Relaxed structures: C16H8N2

Hydrostatic pressure was applied to C16H8N2. The atoms and the lattice relaxed at each pressure.

C16H8N2 (P-1), relaxed in r2SCAN+D4 (our DFT code):
{"group": "P-1", "cell": {"a": 3.784, "b": 8.324, "c": 9.035, "alpha": 72.37, "beta": 78.41, "gamma": 89.3}, "sites": [["C", "2i", 0.0584, 0.6109, 0.5825], ["C", "2i", 0.122, 0.7227, 0.6667], ["C", "2i", 0.1463, 0.5414, 0.3336], ["C", "2i", 0.206, 0.6554, 0.4184], ["C", "2i", 0.2939, 0.5859, 0.1687], ["C", "2i", 0.4119, 0.8084, 0.3346], ["C", "2i", 0.4469, 0.1539, 0.8241], ["C", "2i", 0.4934, 0.7341, 0.0919], ["H", "2i", 0.244, 0.5007, 0.1044], ["H", "2i", 0.2871, 0.0371, 0.8848], ["H", "2i", 0.3948, 0.2327, 0.0341], ["H", "2i", 0.4582, 0.8958, 0.3971], ["N", "2i", 0.1768, 0.8131, 0.736]]}

C16H8N2 (P-1), relaxed in HSE06+D3(BJ) (VASP):
{"group": "P-1", "cell": {"a": 3.781, "b": 8.317, "c": 9.005, "alpha": 72.6, "beta": 78.26, "gamma": 89.66}, "sites": [["C", "2i", 0.0579, 0.611, 0.5826], ["C", "2i", 0.1205, 0.7238, 0.667], ["C", "2i", 0.1464, 0.5413, 0.3334], ["C", "2i", 0.2058, 0.6555, 0.4184], ["C", "2i", 0.2945, 0.5861, 0.1679], ["C", "2i", 0.4127, 0.8089, 0.3344], ["C", "2i", 0.4455, 0.1536, 0.8243], ["C", "2i", 0.4942, 0.7342, 0.0912], ["H", "2i", 0.2442, 0.5007, 0.1032], ["H", "2i", 0.2851, 0.0365, 0.8851], ["H", "2i", 0.3936, 0.2323, 0.0354], ["H", "2i", 0.459, 0.8966, 0.3971], ["N", "2i", 0.1735, 0.8149, 0.7362]]}

C16H8N2 (P-1), at 1 GPa, relaxed in r2SCAN+D4 (our DFT code):
{"group": "P-1", "cell": {"a": 3.653, "b": 8.136, "c": 8.895, "alpha": 72.75, "beta": 78.72, "gamma": 87.26}, "sites": [["C", "2i", 0.0529, 0.6153, 0.5827], ["C", "2i", 0.1122, 0.7313, 0.6671], ["C", "2i", 0.1452, 0.5391, 0.3321], ["C", "2i", 0.1994, 0.6577, 0.4171], ["C", "2i", 0.291, 0.5815, 0.1657], ["C", "2i", 0.4008, 0.8122, 0.3325], ["C", "2i", 0.4569, 0.1528, 0.8274], ["C", "2i", 0.4864, 0.7315, 0.0881], ["H", "2i", 0.2427, 0.4933, 0.1011], ["H", "2i", 0.2973, 0.0355, 0.8886], ["H", "2i", 0.4025, 0.2366, 0.0392], ["H", "2i", 0.4443, 0.9027, 0.3954], ["N", "2i", 0.1646, 0.8249, 0.7366]]}

C16H8N2 (P-1), at 1 GPa, relaxed in HSE06+D3(BJ) (VASP):
{"group": "P-1", "cell": {"a": 3.647, "b": 8.139, "c": 8.864, "alpha": 72.93, "beta": 78.75, "gamma": 87.71}, "sites": [["C", "2i", 0.0531, 0.6152, 0.5826], ["C", "2i", 0.112, 0.7322, 0.6671], ["C", "2i", 0.1448, 0.5389, 0.332], ["C", "2i", 0.1994, 0.6575, 0.417], ["C", "2i", 0.2906, 0.5814, 0.165], ["C", "2i", 0.4017, 0.8123, 0.3321], ["C", "2i", 0.4562, 0.1528, 0.8278], ["C", "2i", 0.4861, 0.7311, 0.0874], ["H", "2i", 0.2418, 0.4931, 0.1002], ["H", "2i", 0.2962, 0.0353, 0.8891], ["H", "2i", 0.4031, 0.2367, 0.0403], ["H", "2i", 0.4453, 0.9032, 0.395], ["N", "2i", 0.1631, 0.8266, 0.7364]]}

C16H8N2 (P-1), at 2 GPa, relaxed in r2SCAN+D3(BJ) (our DFT code):
{"group": "P-1", "cell": {"a": 3.563, "b": 8.019, "c": 8.791, "alpha": 72.72, "beta": 79.01, "gamma": 86.15}, "sites": [["C", "2i", 0.0506, 0.6175, 0.5831], ["C", "2i", 0.1085, 0.7357, 0.6678], ["C", "2i", 0.146, 0.5384, 0.3306], ["C", "2i", 0.1979, 0.6593, 0.4161], ["C", "2i", 0.2918, 0.58, 0.1629], ["C", "2i", 0.3993, 0.815, 0.3308], ["C", "2i", 0.4563, 0.1511, 0.8304], ["C", "2i", 0.4875, 0.7313, 0.0846], ["H", "2i", 0.2428, 0.4906, 0.0979], ["H", "2i", 0.2941, 0.0336, 0.8918], ["H", "2i", 0.4008, 0.2369, 0.0437], ["H", "2i", 0.4422, 0.9069, 0.3942], ["N", "2i", 0.1606, 0.831, 0.7378]]}

C16H8N2 (P-1), at 2 GPa, relaxed in r2SCAN+D4 (our DFT code):
{"group": "P-1", "cell": {"a": 3.572, "b": 8.031, "c": 8.806, "alpha": 72.75, "beta": 78.92, "gamma": 86.29}, "sites": [["C", "2i", 0.0508, 0.6172, 0.583], ["C", "2i", 0.1091, 0.7349, 0.6678], ["C", "2i", 0.1459, 0.5386, 0.3309], ["C", "2i", 0.1979, 0.6591, 0.4163], ["C", "2i", 0.2917, 0.5803, 0.1634], ["C", "2i", 0.3991, 0.8148, 0.3312], ["C", "2i", 0.4568, 0.1511, 0.8298], ["C", "2i", 0.4872, 0.7315, 0.0852], ["H", "2i", 0.243, 0.491, 0.0984], ["H", "2i", 0.2952, 0.0336, 0.8912], ["H", "2i", 0.4011, 0.2367, 0.0429], ["H", "2i", 0.4417, 0.9065, 0.3946], ["N", "2i", 0.1616, 0.8298, 0.7378]]}

C16H8N2 (P-1), at 2 GPa, relaxed in HSE06+D3(BJ) (VASP):
{"group": "P-1", "cell": {"a": 3.563, "b": 8.036, "c": 8.775, "alpha": 72.85, "beta": 78.97, "gamma": 86.7}, "sites": [["C", "2i", 0.0515, 0.617, 0.5829], ["C", "2i", 0.1098, 0.7356, 0.6676], ["C", "2i", 0.1455, 0.5384, 0.3307], ["C", "2i", 0.1982, 0.6589, 0.4161], ["C", "2i", 0.2913, 0.5803, 0.1625], ["C", "2i", 0.4007, 0.8148, 0.3306], ["C", "2i", 0.4553, 0.1512, 0.8304], ["C", "2i", 0.4874, 0.7312, 0.0843], ["H", "2i", 0.2418, 0.4909, 0.0974], ["H", "2i", 0.2932, 0.0334, 0.8921], ["H", "2i", 0.4013, 0.2367, 0.0443], ["H", "2i", 0.4438, 0.9068, 0.3939], ["N", "2i", 0.1613, 0.8313, 0.7373]]}

C16H8N2 (P-1), at 3 GPa, relaxed in r2SCAN+D3(BJ) (our DFT code):
{"group": "P-1", "cell": {"a": 3.503, "b": 7.945, "c": 8.726, "alpha": 72.72, "beta": 79.15, "gamma": 85.47}, "sites": [["C", "2i", 0.0492, 0.6188, 0.5834], ["C", "2i", 0.107, 0.738, 0.6685], ["C", "2i", 0.1465, 0.5381, 0.3298], ["C", "2i", 0.197, 0.6604, 0.4156], ["C", "2i", 0.2924, 0.5795, 0.1611], ["C", "2i", 0.3985, 0.8169, 0.33], ["C", "2i", 0.4556, 0.1498, 0.8319], ["C", "2i", 0.4885, 0.7315, 0.0825], ["H", "2i", 0.2428, 0.4892, 0.0959], ["H", "2i", 0.2916, 0.0321, 0.8935], ["H", "2i", 0.3992, 0.2367, 0.0464], ["H", "2i", 0.4411, 0.9096, 0.3938], ["N", "2i", 0.1599, 0.834, 0.7389]]}

C16H8N2 (P-1), at 3 GPa, relaxed in rVV10 (our DFT code):
{"group": "P-1", "cell": {"a": 3.519, "b": 7.979, "c": 8.755, "alpha": 72.77, "beta": 79.14, "gamma": 85.69}, "sites": [["C", "2i", 0.0493, 0.6198, 0.5832], ["C", "2i", 0.1063, 0.7401, 0.6678], ["C", "2i", 0.1468, 0.5377, 0.3293], ["C", "2i", 0.1972, 0.6608, 0.4149], ["C", "2i", 0.2921, 0.5791, 0.1601], ["C", "2i", 0.4001, 0.8175, 0.3287], ["C", "2i", 0.453, 0.1495, 0.8337], ["C", "2i", 0.4895, 0.7314, 0.0808], ["H", "2i", 0.2416, 0.4886, 0.0948], ["H", "2i", 0.2876, 0.0317, 0.8956], ["H", "2i", 0.3992, 0.2367, 0.0487], ["H", "2i", 0.4432, 0.911, 0.3922], ["N", "2i", 0.1578, 0.8372, 0.7382]]}

C16H8N2 (P-1), at 3 GPa, relaxed in r2SCAN+D4 (our DFT code):
{"group": "P-1", "cell": {"a": 3.511, "b": 7.955, "c": 8.741, "alpha": 72.71, "beta": 79.07, "gamma": 85.58}, "sites": [["C", "2i", 0.0494, 0.6185, 0.5833], ["C", "2i", 0.1074, 0.7374, 0.6683], ["C", "2i", 0.1466, 0.5382, 0.33], ["C", "2i", 0.1972, 0.6602, 0.4157], ["C", "2i", 0.2926, 0.5797, 0.1616], ["C", "2i", 0.3986, 0.8167, 0.3302], ["C", "2i", 0.4556, 0.1498, 0.8315], ["C", "2i", 0.4887, 0.7316, 0.0831], ["H", "2i", 0.2434, 0.4895, 0.0964], ["H", "2i", 0.292, 0.0321, 0.8931], ["H", "2i", 0.3987, 0.2366, 0.0457], ["H", "2i", 0.4409, 0.9093, 0.394], ["N", "2i", 0.1604, 0.8332, 0.7386]]}

C16H8N2 (P-1), at 3 GPa, relaxed in HSE06+D3(BJ) (VASP):
{"group": "P-1", "cell": {"a": 3.501, "b": 7.957, "c": 8.709, "alpha": 72.8, "beta": 79.12, "gamma": 85.94}, "sites": [["C", "2i", 0.0502, 0.6183, 0.5831], ["C", "2i", 0.1082, 0.7381, 0.6681], ["C", "2i", 0.1461, 0.5381, 0.3298], ["C", "2i", 0.1976, 0.6599, 0.4155], ["C", "2i", 0.292, 0.5796, 0.1607], ["C", "2i", 0.4003, 0.8166, 0.3295], ["C", "2i", 0.4542, 0.15, 0.8322], ["C", "2i", 0.4887, 0.7313, 0.0821], ["H", "2i", 0.2419, 0.4894, 0.0953], ["H", "2i", 0.2902, 0.032, 0.8941], ["H", "2i", 0.3994, 0.2366, 0.0473], ["H", "2i", 0.4433, 0.9095, 0.3933], ["N", "2i", 0.1599, 0.8348, 0.7381]]}
